Relaxed structures: VHf3S4Te4

Shear strain was applied to VHf3S4Te4 between [11-20] and [0001]. The strain is the decrease of the right angle between them, in hundredths of a radian. Indices refer to the conventional cell of the ordered crystal (P3m1). Only the atoms relaxed in the strained cells.

VHf3S4Te4 (P3m1), +1.2% shear strain between [11-20] and [0001], spin-polarized, relaxed in r2SCAN+rVV10 (doubtful: the cells may differ in a second way, such as a distortion that only some of them made, so their differences needn't come from the stated change):
12
Lattice="1.8614 0.0113 3.224 1.8614 0.0113 -3.224 0.1521 25.7312 0" pbc="T T T"
Te 1.868 3.005 -1.076
V 1.885 8.103 -1.075
Te 1.947 16.342 -1.076
Hf 1.992 21.051 -1.072
Te 3.747 6.438 -0.005
S 0.104 13.103 -0.001
S 0.139 19.638 0.003
S 0.177 25.496 -0.002
Hf 1.879 1.096 1.073
Te 1.886 9.779 1.08
Hf 1.957 14.433 1.073
S 1.984 22.447 1.078

VHf3S4Te4 (P3m1), +1.2% shear strain between [11-20] and [0001], spin-polarized, relaxed in rVV10:
12
Lattice="1.881 0.0113 3.2579 1.881 0.0113 -3.2579 0.1537 25.6152 0" pbc="T T T"
Te 1.919 6.395 -3.253
Te 1.896 3.009 -1.088
V 1.91 8.088 -1.081
Te 1.964 16.306 -1.091
Hf 2.004 20.955 -1.084
S 0.101 13.016 -0.005
S 0.131 19.524 0.002
S 0.186 25.339 -0.002
Hf 1.907 1.061 1.084
Te 1.901 9.776 1.091
Hf 1.975 14.363 1.081
S 1.996 22.366 1.088

VHf3S4Te4 (P3m1), +2.4% shear strain between [11-20] and [0001], spin-polarized, relaxed in r2SCAN+rVV10 (doubtful: the cells may differ in a second way, such as a distortion that only some of them made, so their differences needn't come from the stated change):
12
Lattice="1.8614 0.0227 3.224 1.8614 0.0227 -3.224 0.3041 25.7312 0" pbc="T T T"
Te 1.879 3.018 -1.079
V 1.914 8.114 -1.068
Te 2.024 16.353 -1.088
Hf 2.123 21.063 -1.063
Te 3.784 6.46 0.002
S 0.199 13.103 -0.014
S 0.277 19.639 0.011
S 0.358 25.498 -0.005
Hf 1.9 1.109 1.07
Te 1.905 9.789 1.087
Hf 2.045 14.444 1.061
S 2.106 22.458 1.086

VHf3S4Te4 (P3m1), +2.4% shear strain between [11-20] and [0001], spin-polarized, relaxed in rVV10:
12
Lattice="1.881 0.0226 3.2579 1.881 0.0226 -3.2579 0.3073 25.6152 0" pbc="T T T"
Te 1.959 6.405 -3.247
Te 1.911 3.022 -1.093
V 1.941 8.097 -1.075
Te 2.046 16.318 -1.098
Hf 2.125 20.964 -1.077
S 0.201 13.017 -0.012
S 0.259 19.523 0.009
S 0.373 25.341 -0.008
Hf 1.932 1.075 1.078
Te 1.923 9.785 1.097
Hf 2.068 14.375 1.074
S 2.109 22.375 1.095

VHf3S4Te4 (P3m1), +3.6% shear strain between [11-20] and [0001], spin-polarized, relaxed in r2SCAN+rVV10 (doubtful: the cells may differ in a second way, such as a distortion that only some of them made, so their differences needn't come from the stated change):
12
Lattice="1.8614 0.034 3.224 1.8614 0.034 -3.224 0.4562 25.7312 0" pbc="T T T"
Te 1.894 3.031 -1.087
V 1.94 8.123 -1.059
Te 2.105 16.364 -1.105
Hf 2.247 21.073 -1.047
Te 3.82 6.481 0.011
S 0.299 13.104 -0.031
S 0.409 19.638 0.027
S 0.544 25.501 -0.013
Hf 2.137 14.456 1.044
Hf 1.926 1.123 1.061
Te 1.922 9.798 1.097
S 2.223 22.468 1.102

VHf3S4Te4 (P3m1), +3.6% shear strain between [11-20] and [0001], spin-polarized, relaxed in rVV10:
12
Lattice="1.881 0.0339 3.2579 1.881 0.0339 -3.2579 0.461 25.6152 0" pbc="T T T"
Te 1.996 6.414 -3.241
Te 1.931 3.036 -1.107
V 1.968 8.105 -1.069
Te 2.13 16.331 -1.107
Hf 2.243 20.973 -1.061
S 0.304 13.02 -0.022
S 0.385 19.521 0.025
S 0.565 25.345 -0.021
Hf 1.963 1.09 1.064
Te 1.942 9.792 1.104
Hf 2.164 14.389 1.064
S 2.219 22.383 1.111
